Computed properties of LaAgSb (I41md)

LaAgSb was derived from LaPtSb (I41md) by replacing Pt by Ag.

The geometry is from r2SCAN (our DFT code, 500 eV cutoff) under symmetry constraints. Values from PBEsol (our DFT code) follow a separate relaxation.

Computing times, on virtual CPUs of a shared AMD EPYC server
Method | k-points | One run
r2SCAN (our DFT code) | 9×9×9 | 1.7 min on 1 CPU
PBEsol (our DFT code) | 9×9×9 | 62 s on 1 CPU
r2SCAN+rVV10+SOC (our DFT code) | 9×9×9 | 2 min on 6 CPUs
MS-PBEl (VASP) | 9×9×9 | not given
HSE06 (our DFT code) | 7×7×7 | 58 s on 8 CPUs
HISS (our DFT code) | 7×7×7 | 72 s on 8 CPUs
One run is the wall time to compute the 6-atom cell from scratch, at fixed geometry with those k-points, plus any analysis of its bands, orbitals and charges, which differs between methods.

A machine-learned potential finds that this structure, once disturbed, distorts and gains at least 18 meV per atom. The plasma energy is the unscreened one, from the bands' slopes on the Fermi surface, which was sampled on a fine grid of its own, and not on the k-mesh. It is not the plasmon's energy, which is shifted by transitions between bands. Among metals that have been measured, Drude fits to optical data mostly come within 10% of such values for simple and noble metals. They are up to about 40% lower for transition metals and their compounds, and lower still for strongly correlated ones. The mean over directions is a root mean square. The product ρλ of resistivity and mean free path follows from the Fermi surface alone, which was sampled on a fine grid of its own, and not on the k-mesh. It assumes one mean free path λ for all electrons, and gives neither ρ nor λ by itself. The smaller it is, the less resistivity a thin film's or wire's surfaces add. As a guide to real films it is rough: among metals that have been measured, fits to resistivity against thickness match it for some, and are larger for most, at times tenfold. The mean over directions is a harmonic one, and can be far from the value in any one direction: here the values in the basal plane and along c differ by a factor of up to 2.1.

The crystal is tetragonal (I41md). Its primitive cell in fractional coordinates:
a, b, c = 4.517, 4.517, 8.744 Å; α, β, γ = 104.97°, 75.03°, 90°
Sb 0.5851 0.4149 0.8299
Sb 0.3351 0.1649 0.3299
La 0.0031 0.9969 0.9938
La 0.7531 0.7469 0.4938
Ag 0.4213 0.5787 0.1573
Ag 0.1713 0.3287 0.6573

Property | Method and value
Formation energy (eV/atom) | r2SCAN gives −0.838, PBEsol gives −0.737
Volume per atom (Å³) | r2SCAN gives 27.68, PBEsol gives 26.60
Drude plasma energy (mean over directions), in eV | r2SCAN gives 2.61, PBEsol gives 2.61
Resistivity times mean free path, ρλ (mean over directions), in 10⁻¹⁶ Ω m² | r2SCAN gives 25.4, PBEsol gives 23.6

It has no band gap in r2SCAN, and the states at the Fermi level are mainly La d. It has none in HSE06 or HISS either.

At 0 K, PBEsol finds a vibration that is very soft or unstable.